Relaxed structures: SnS

Biaxial strain was applied to a sheet of SnS in its plane. Positive strain is tensile. Only the atoms relaxed in the strained cells.

A sheet of SnS, -0.75% biaxial strain in its plane, relaxed in PBEsol (GPAW):
4
Lattice="4.0045 0 0 0 4.0599 0 0 0 15.6816" pbc="T T F"
Sn 3.003 3.757 6.401
S 1.001 1.84 6.726
S 3.003 3.87 8.955
Sn 1.001 1.727 9.281

A sheet of SnS, -0.75% biaxial strain in its plane, relaxed in r2SCAN (VASP) (doubtful: it relaxed to a cell whose proportions differ from the given one's by over 8%):
4
Lattice="3.912 0 0 0 4.4697 0 0 0 15.6816" pbc="T T F"
Sn 2.934 3.949 6.363
S 0.978 2.213 6.791
S 2.934 4.448 8.89
Sn 0.978 1.714 9.319

A sheet of SnS, +0.75% biaxial strain in its plane, relaxed in PBEsol (GPAW):
4
Lattice="4.065 0 0 0 4.1213 0 0 0 15.6816" pbc="T T F"
Sn 3.049 3.77 6.436
S 1.016 1.912 6.698
S 3.049 3.972 8.984
Sn 1.016 1.71 9.245

A sheet of SnS, +0.75% biaxial strain in its plane, relaxed in r2SCAN (VASP) (doubtful: it relaxed to a cell whose proportions differ from the given one's by over 8%):
4
Lattice="3.9712 0 0 0 4.5373 0 0 0 15.6816" pbc="T T F"
Sn 2.978 3.989 6.38
S 0.993 2.266 6.785
S 2.978 4.535 8.896
Sn 0.993 1.721 9.301

A sheet of SnS, +1.5% biaxial strain in its plane, relaxed in PBEsol (GPAW):
4
Lattice="4.0953 0 0 0 4.152 0 0 0 15.6816" pbc="T T F"
Sn 3.071 3.781 6.449
S 1.024 1.943 6.689
S 3.071 4.019 8.993
Sn 1.024 1.705 9.232

A sheet of SnS, +1.5% biaxial strain in its plane, relaxed in r2SCAN (VASP) (doubtful: it relaxed to a cell whose proportions differ from the given one's by over 8%):
4
Lattice="4.0007 0 0 0 4.5711 0 0 0 15.6816" pbc="T T F"
Sn 3.001 4.008 6.389
S 1 2.294 6.784
S 3.001 0.008 8.898
Sn 1 1.723 9.293
